Relaxed structures: ZnSn2GeO4

In ZnSn2GeO4, every Ge atom was replaced by Cu, Cd or Pb. Each began in the structure of ZnSn2GeO4, and the atoms and the lattice relaxed within its symmetry.

ZnSn2CuO4 (P4mm), spin-polarized, relaxed in PBE (VASP):
{"group": "P4mm", "cell": {"a": 3.869, "c": 8.789}, "sites": [["Cu", "1b", 0.5, 0.5, 0.8368], ["O", "2c", 0, 0.5, 0.2541], ["O", "2c", 0, 0.5, 0.7627], ["Sn", "1a", 0, 0, 0.6485], ["Sn", "1b", 0.5, 0.5, 0.138], ["Zn", "1a", 0, 0, 0.3431]]}

ZnSn2CdO4 (P4mm), relaxed in PBE (VASP):
{"group": "P4mm", "cell": {"a": 3.889, "c": 9.38}, "sites": [["Cd", "1b", 0.5, 0.5, 0.8624], ["O", "2c", 0, 0.5, 0.2603], ["O", "2c", 0, 0.5, 0.7343], ["Sn", "1a", 0, 0, 0.6349], ["Sn", "1b", 0.5, 0.5, 0.1596], ["Zn", "1a", 0, 0, 0.3538]]}

ZnSn2CdO4 (Cm), held on the lattice of ZnSn2GeO4, relaxed in PBE (VASP):
{"group": "Cm", "cell": {"a": 5.494, "b": 5.462, "c": 9.429, "beta": 104.77}, "sites": [["Cd", "2a", 0.4349, 0, 0.1324], ["O", "4b", 0.2312, 0.2424, 0.2622], ["O", "4b", 0.2694, 0.2571, 0.7408], ["Sn", "2a", 0.019, 0, 0.3667], ["Sn", "2a", 0.0586, 0.5, 0.8478], ["Zn", "2a", 0.4865, 0.5, 0.647]]}
